Relaxed structures: SnZr2CGe2

Biaxial strain was applied to SnZr2CGe2 in the (001) plane. Positive strain is tensile. Indices refer to the conventional cell of the ordered crystal (I-4m2). The atoms and the rest of the lattice relaxed, so that the only stress is the imposed one.

SnZr2CGe2 (I-4m2), relaxed in r2SCAN (VASP):
{"group": "I-4m2", "cell": {"a": 4.027, "c": 17.528}, "sites": [["C", "2d", 0, 0.5, 0.75], ["Ge", "4f", 0, 0.5, 0.0952], ["Sn", "2a", 0, 0, 0], ["Zr", "4e", 0, 0, 0.3017]]}

SnZr2CGe2 (I-4m2), relaxed in LAK (VASP):
{"group": "I-4m2", "cell": {"a": 4.086, "c": 17.816}, "sites": [["C", "2d", 0, 0.5, 0.75], ["Ge", "4f", 0, 0.5, 0.0955], ["Sn", "2a", 0, 0, 0], ["Zr", "4e", 0, 0, 0.3009]]}

SnZr2CGe2 (I-4m2), relaxed in PBE (CP2K):
{"group": "I-4m2", "cell": {"a": 4.031, "c": 17.897}, "sites": [["C", "2d", 0, 0.5, 0.75], ["Ge", "4f", 0, 0.5, 0.0966], ["Sn", "2a", 0, 0, 0], ["Zr", "4e", 0, 0, 0.3001]]}

SnZr2CGe2 (I-4m2), -1.5% biaxial strain in the (001) plane, relaxed in r2SCAN (VASP):
{"group": "I-4m2", "cell": {"a": 3.967, "c": 17.917}, "sites": [["C", "2d", 0, 0.5, 0.75], ["Ge", "4f", 0, 0.5, 0.0944], ["Sn", "2a", 0, 0, 0], ["Zr", "4e", 0, 0, 0.3025]]}

SnZr2CGe2 (I-4m2), -1.5% biaxial strain in the (001) plane, relaxed in PBEsol (VASP):
{"group": "I-4m2", "cell": {"a": 3.918, "c": 18.04}, "sites": [["C", "2d", 0, 0.5, 0.75], ["Ge", "4f", 0, 0.5, 0.0953], ["Sn", "2a", 0, 0, 0], ["Zr", "4e", 0, 0, 0.3014]]}

SnZr2CGe2 (I-4m2), -1.5% biaxial strain in the (001) plane, relaxed in LAK (VASP):
{"group": "I-4m2", "cell": {"a": 4.025, "c": 18.155}, "sites": [["C", "2d", 0, 0.5, 0.75], ["Ge", "4f", 0, 0.5, 0.0949], ["Sn", "2a", 0, 0, 0], ["Zr", "4e", 0, 0, 0.3016]]}

SnZr2CGe2 (I-4m2), -1.5% biaxial strain in the (001) plane, relaxed in PBE (CP2K):
{"group": "I-4m2", "cell": {"a": 3.971, "c": 18.311}, "sites": [["C", "2d", 0, 0.5, 0.75], ["Ge", "4f", 0, 0.5, 0.0958], ["Sn", "2a", 0, 0, 0], ["Zr", "4e", 0, 0, 0.3009]]}

SnZr2CGe2 (I-4m2), -3% biaxial strain in the (001) plane, relaxed in r2SCAN (VASP):
{"group": "I-4m2", "cell": {"a": 3.906, "c": 18.326}, "sites": [["C", "2d", 0, 0.5, 0.75], ["Ge", "4f", 0, 0.5, 0.0937], ["Sn", "2a", 0, 0, 0], ["Zr", "4e", 0, 0, 0.3031]]}

SnZr2CGe2 (I-4m2), -3% biaxial strain in the (001) plane, relaxed in PBEsol (VASP):
{"group": "I-4m2", "cell": {"a": 3.858, "c": 18.473}, "sites": [["C", "2d", 0, 0.5, 0.75], ["Ge", "4f", 0, 0.5, 0.0946], ["Sn", "2a", 0, 0, 0], ["Zr", "4e", 0, 0, 0.302]]}

SnZr2CGe2 (I-4m2), -3% biaxial strain in the (001) plane, relaxed in LAK (VASP):
{"group": "I-4m2", "cell": {"a": 3.964, "c": 18.57}, "sites": [["C", "2d", 0, 0.5, 0.75], ["Ge", "4f", 0, 0.5, 0.0941], ["Sn", "2a", 0, 0, 0], ["Zr", "4e", 0, 0, 0.3022]]}

SnZr2CGe2 (I-4m2), -3% biaxial strain in the (001) plane, relaxed in PBE (CP2K):
{"group": "I-4m2", "cell": {"a": 3.91, "c": 18.746}, "sites": [["C", "2d", 0, 0.5, 0.75], ["Ge", "4f", 0, 0.5, 0.0951], ["Sn", "2a", 0, 0, 0], ["Zr", "4e", 0, 0, 0.3015]]}

SnZr2CGe2 (I-4m2), -4.5% biaxial strain in the (001) plane, relaxed in r2SCAN (VASP):
{"group": "I-4m2", "cell": {"a": 3.846, "c": 18.748}, "sites": [["C", "2d", 0, 0.5, 0.75], ["Ge", "4f", 0, 0.5, 0.0931], ["Sn", "2a", 0, 0, 0], ["Zr", "4e", 0, 0, 0.3035]]}

SnZr2CGe2 (I-4m2), -4.5% biaxial strain in the (001) plane, relaxed in PBEsol (VASP):
{"group": "I-4m2", "cell": {"a": 3.799, "c": 18.923}, "sites": [["C", "2d", 0, 0.5, 0.75], ["Ge", "4f", 0, 0.5, 0.094], ["Sn", "2a", 0, 0, 0], ["Zr", "4e", 0, 0, 0.3025]]}

SnZr2CGe2 (I-4m2), -4.5% biaxial strain in the (001) plane, relaxed in LAK (VASP):
{"group": "I-4m2", "cell": {"a": 3.902, "c": 19.012}, "sites": [["C", "2d", 0, 0.5, 0.75], ["Ge", "4f", 0, 0.5, 0.0937], ["Sn", "2a", 0, 0, 0], ["Zr", "4e", 0, 0, 0.3024]]}

SnZr2CGe2 (I-4m2), -4.5% biaxial strain in the (001) plane, relaxed in PBE (CP2K):
{"group": "I-4m2", "cell": {"a": 3.85, "c": 19.225}, "sites": [["C", "2d", 0, 0.5, 0.75], ["Ge", "4f", 0, 0.5, 0.0945], ["Sn", "2a", 0, 0, 0], ["Zr", "4e", 0, 0, 0.3018]]}

SnZr2CGe2 (I-4m2), -4.5% biaxial strain in the (001) plane, other dimensions held, relaxed in r2SCAN (VASP):
{"group": "I-4m2", "cell": {"a": 3.846, "c": 17.529}, "sites": [["C", "2d", 0, 0.5, 0.75], ["Ge", "4f", 0, 0.5, 0.0937], ["Sn", "2a", 0, 0, 0], ["Zr", "4e", 0, 0, 0.3038]]}

SnZr2CGe2 (I-4m2), -4.5% biaxial strain in the (001) plane, other dimensions held, relaxed in PBEsol (VASP):
{"group": "I-4m2", "cell": {"a": 3.799, "c": 17.626}, "sites": [["C", "2d", 0, 0.5, 0.75], ["Ge", "4f", 0, 0.5, 0.0945], ["Sn", "2a", 0, 0, 0], ["Zr", "4e", 0, 0, 0.3029]]}

SnZr2CGe2 (I-4m2), -4.5% biaxial strain in the (001) plane, other dimensions held, relaxed in LAK (VASP):
{"group": "I-4m2", "cell": {"a": 3.902, "c": 17.817}, "sites": [["C", "2d", 0, 0.5, 0.75], ["Ge", "4f", 0, 0.5, 0.0944], ["Sn", "2a", 0, 0, 0], ["Zr", "4e", 0, 0, 0.3029]]}

SnZr2CGe2 (I-4m2), -4.5% biaxial strain in the (001) plane, other dimensions held, relaxed in PBE (CP2K):
{"group": "I-4m2", "cell": {"a": 3.85, "c": 17.898}, "sites": [["C", "2d", 0, 0.5, 0.75], ["Ge", "4f", 0, 0.5, 0.0947], ["Sn", "2a", 0, 0, 0], ["Zr", "4e", 0, 0, 0.3025]]}
